Relaxed structures: YCuS2

In YCuS2, every S atom was replaced by Se or Te. Each began in the structure of YCuS2, and the atoms and the lattice relaxed within its symmetry.

YCuS2 (P2/m), relaxed in PBEsol (our DFT code):
{"group": "P2/m", "cell": {"a": 6.084, "b": 3.858, "c": 6.693, "beta": 90.65}, "sites": [["Cu", "2m", 0.3694, 0, 0.3314], ["S", "2m", 0.2534, 0, 0.6673], ["S", "2n", 0.2556, 0.5, 0.1709], ["Y", "1a", 0, 0, 0], ["Y", "1f", 0, 0.5, 0.5]]}

YCuS2 (P2/m), relaxed in r2SCAN+D3(BJ) (our DFT code):
{"group": "P2/m", "cell": {"a": 6.121, "b": 3.882, "c": 6.741, "beta": 90.09}, "sites": [["Cu", "2m", 0.3744, 0, 0.3257], ["S", "2m", 0.251, 0, 0.6643], ["S", "2n", 0.2548, 0.5, 0.1692], ["Y", "1a", 0, 0, 0], ["Y", "1f", 0, 0.5, 0.5]]}

YCuSe2 (P2/m), relaxed in BLYP (VASP):
{"group": "P2/m", "cell": {"a": 6.641, "b": 4.183, "c": 7.249, "beta": 90.87}, "sites": [["Cu", "2m", 0.3747, 0, 0.3318], ["Se", "2m", 0.2467, 0, 0.6678], ["Se", "2n", 0.2468, 0.5, 0.1708], ["Y", "1a", 0, 0, 0], ["Y", "1f", 0, 0.5, 0.5]]}

YCuSe2 (P2/m), relaxed in r2SCAN+D3(BJ) (our DFT code):
{"group": "P2/m", "cell": {"a": 6.401, "b": 4.044, "c": 6.991, "beta": 90.93}, "sites": [["Cu", "2m", 0.3647, 0, 0.338], ["Se", "2m", 0.2542, 0, 0.6721], ["Se", "2n", 0.2587, 0.5, 0.1681], ["Y", "1a", 0, 0, 0], ["Y", "1f", 0, 0.5, 0.5]]}

YCuTe2 (P2/m), relaxed in r2SCAN (our DFT code):
{"group": "P2/m", "cell": {"a": 6.909, "b": 4.334, "c": 7.496, "beta": 91.01}, "sites": [["Cu", "2m", 0.3542, 0, 0.3412], ["Te", "2m", 0.2607, 0, 0.6748], ["Te", "2n", 0.2634, 0.5, 0.1667], ["Y", "1a", 0, 0, 0], ["Y", "1f", 0, 0.5, 0.5]]}

YCuTe2 (P2/m), relaxed in PBEsol (our DFT code):
{"group": "P2/m", "cell": {"a": 6.768, "b": 4.268, "c": 7.357, "beta": 90.25}, "sites": [["Cu", "2m", 0.3403, 0, 0.3365], ["Te", "2m", 0.2668, 0, 0.6758], ["Te", "2n", 0.2704, 0.5, 0.1575], ["Y", "1a", 0, 0, 0], ["Y", "1f", 0, 0.5, 0.5]]}

YCuTe2 (P2/m), relaxed in r2SCAN+D3(BJ) (our DFT code):
{"group": "P2/m", "cell": {"a": 6.851, "b": 4.303, "c": 7.434, "beta": 90.7}, "sites": [["Cu", "2m", 0.3516, 0, 0.3392], ["Te", "2m", 0.2621, 0, 0.6749], ["Te", "2n", 0.2664, 0.5, 0.1632], ["Y", "1a", 0, 0, 0], ["Y", "1f", 0, 0.5, 0.5]]}

YCuSe2 (P2/m), held on the lattice of YCuS2, relaxed in r2SCAN (our DFT code):
{"group": "P2/m", "cell": {"a": 6.158, "b": 3.905, "c": 6.793, "beta": 90.42}, "sites": [["Cu", "2m", 0.358, 0, 0.339], ["Se", "2m", 0.2582, 0, 0.6765], ["Se", "2n", 0.2715, 0.5, 0.1592], ["Y", "1a", 0, 0, 0], ["Y", "1f", 0, 0.5, 0.5]]}

YCuSe2 (P2/m), held on the lattice of YCuS2, relaxed in PBEsol (our DFT code):
{"group": "P2/m", "cell": {"a": 6.084, "b": 3.858, "c": 6.693, "beta": 90.65}, "sites": [["Cu", "2m", 0.3529, 0, 0.3419], ["Se", "2m", 0.2614, 0, 0.681], ["Se", "2n", 0.2769, 0.5, 0.156], ["Y", "1a", 0, 0, 0], ["Y", "1f", 0, 0.5, 0.5]]}

YCuSe2 (P2/m), held on the lattice of YCuS2, relaxed in r2SCAN+D3(BJ) (our DFT code):
{"group": "P2/m", "cell": {"a": 6.12, "b": 3.882, "c": 6.742, "beta": 90.09}, "sites": [["Cu", "2m", 0.3568, 0, 0.337], ["Se", "2m", 0.2591, 0, 0.6762], ["Se", "2n", 0.2737, 0.5, 0.1561], ["Y", "1a", 0, 0, 0], ["Y", "1f", 0, 0.5, 0.5]]}
